Mg2Pt4Zn2B (I4/mmm)

Mg2Pt4Zn2B was built from Mg2Pt4Pd2B (I4/mmm) by replacing Pd by Zn.

Method
The geometry is from r2SCAN (our DFT code, 500 eV cutoff) under symmetry constraints. Values from PBEsol (our DFT code) follow a separate relaxation.

Computing times, on virtual CPUs of a shared AMD EPYC server
Method | k-points | One run
r2SCAN (our DFT code) | 7×7×7 | 48 s on 1 CPU
PBEsol (our DFT code) | 7×7×7 | 23 s on 1 CPU
HSE06 (our DFT code) | 7×7×7 | 33 s on 8 CPUs
One run is the wall time to compute the 9-atom cell from scratch, at fixed geometry with those k-points, plus any analysis of its bands, orbitals and charges, which differs between methods.

The resistivity is only the part that phonons cause in a perfect, ordered crystal, by the Boltzmann equation with harmonic phonons and no thermal expansion. In tests, half of 74 compounds measured 1.1 to 2 times r2SCAN's value, or 1.2 to 2.1 times PBEsol's, in part from their defects. A quarter measured more, carbides often several times as much, and a few about a third less than was computed. Spin-orbit coupling is left out, and can matter with Pt: in tests with Ta, W, Re, Ir and Pt, leaving it out put the resistivity 4 to 36% low. The mean over directions is the inverse of the mean conductivity, and is near a polycrystal's value.

Structure
The crystal is tetragonal (I4/mmm). Its primitive cell in POSCAR format:
Mg2Pt4Zn2B
1.0
-2.8774 2.8774 3.94
2.8774 -2.8774 3.94
2.8774 2.8774 -3.94
B Mg Zn Pt
1 2 2 4
Direct
0 0 0
0.75 0.25 0.5
0.25 0.75 0.5
0.2817 0.2817 0
0.7183 0.7183 0
0.2531 0.2531 0.5063
0.7469 0.7469 0.4937
0.2531 0.7469 0
0.7469 0.2531 0

Properties
Method | Formation energy (eV/atom) | Volume per atom (Å³) | Resistivity from phonons at 300 K (mean over directions), in μΩ cm | Bulk modulus (GPa)
r2SCAN | −0.610 | 14.50 | 19.1 | n/a
PBEsol | −0.562 | 14.33 | 16.3 | 158

It has no band gap in r2SCAN. It has none in HSE06 either. VdW-DF2 in the program VASP disagrees on the volume per atom, giving 16.14 Å³.

Stability
At 0 K, r2SCAN finds no imaginary vibration in a supercell of 72 atoms.